Computed properties of Pb2ZnS3 (I4/mmm)

This crystal was modelled from Pb2ZnTe3 (I4/mmm; itself made from PbTe by substitution) by replacing Te by S.

How was it computed?
We optimised the atoms and lattice with plane-wave PBE in VASP, keeping the symmetry. We then ran SCAN (VASP) on the result. For comparison we relaxed it with the machine-learned potential MACE-MPA-0.

Computing times, on virtual CPUs of a shared server
Method | k-points | One run
PBE (VASP) | 9×9×9 | 2 min on 1 CPU
SCAN (VASP) | 9×9×9 | 8.3 min on 2 CPUs
MACE-MPA-0 | n/a | under 1 s on 1 CPU
One run is the wall time to compute the 6-atom cell from scratch, at fixed geometry with those k-points, plus any analysis of its bands, orbitals and charges, which differs between methods.

A machine-learned potential finds that this structure, once disturbed, distorts and gains at least 71 meV per atom. Spin-orbit coupling is left out of the properties listed below, though the crystal holds Pb. The formation energy's elemental references include the S8 molecule. In PBE, the valence edge lies off the points of symmetry and was only roughly located, which at times puts the hole mass 10% or more off.

Where are the atoms?
The crystal is tetragonal (I4/mmm). Its primitive cell in POSCAR format:
Pb2ZnS3
1.0
0 -4.1805 0
-4.1805 0 0
2.0902 -2.0902 -8.5402
Zn S Pb
1 3 2
Direct
0.5 0.5 0
0 0 0
0.3633 0.6367 0.2733
0.6367 0.3633 0.7267
0.8441 0.1559 0.3118
0.1559 0.8441 0.6882

Zn has 6 S at 2.33 to 2.96 Å; Pb has 5 S at 2.66 to 2.97 Å.

What is known of its stability?
At 0 K, MACE-MPA-0 finds it unstable, with imaginary vibration at the zone centre (down to 136i cm⁻¹).

What does the calculation predict?
Property | Method and value
Band gap (eV) | PBE gives 0.36, SCAN gives 0.57
Formation energy (eV/atom) | PBE gives −0.472, MACE-MPA-0 gives −0.476
Volume per atom (Å³) | PBE gives 24.88, MACE-MPA-0 gives 26.31
Harmonic-mean electron mass (m_e) | PBE gives 0.218
Harmonic-mean hole mass (m_e) | PBE gives 0.49

In PBE the gap is indirect; the valence edge is mainly S p; the conduction edge is mainly Pb p and Zn s.